Relaxed structures: CsCl

One point defect at a time was put into CsCl: Cl vacancy; Cs vacancy. The perfect cell has 32 atoms. Its lattice was held, and the atoms relaxed.

A neutral Cl vacancy in CsCl (Fm-3m), 32-atom cell, spin-polarized, relaxed in r2SCAN (VASP):
{"group": "Im-3m", "cell": {"a": 14.005}, "sites": [["Cl", "6b", 0, 0, 0.5], ["Cl", "24h", 0, 0.2503, 0.2503], ["Cs", "8c", 0.25, 0.25, 0.25], ["Cs", "12d", 0, 0.25, 0.5], ["Cs", "12e", 0, 0, 0.2522]]}

A neutral Cs vacancy in CsCl (Fm-3m), 32-atom cell, spin-polarized, relaxed in r2SCAN (VASP):
{"group": "Im-3m", "cell": {"a": 14.005}, "sites": [["Cl", "8c", 0.25, 0.25, 0.25], ["Cl", "12d", 0, 0.25, 0.5], ["Cl", "12e", 0, 0, 0.2617], ["Cs", "6b", 0, 0, 0.5], ["Cs", "24h", 0, 0.2485, 0.2485]]}
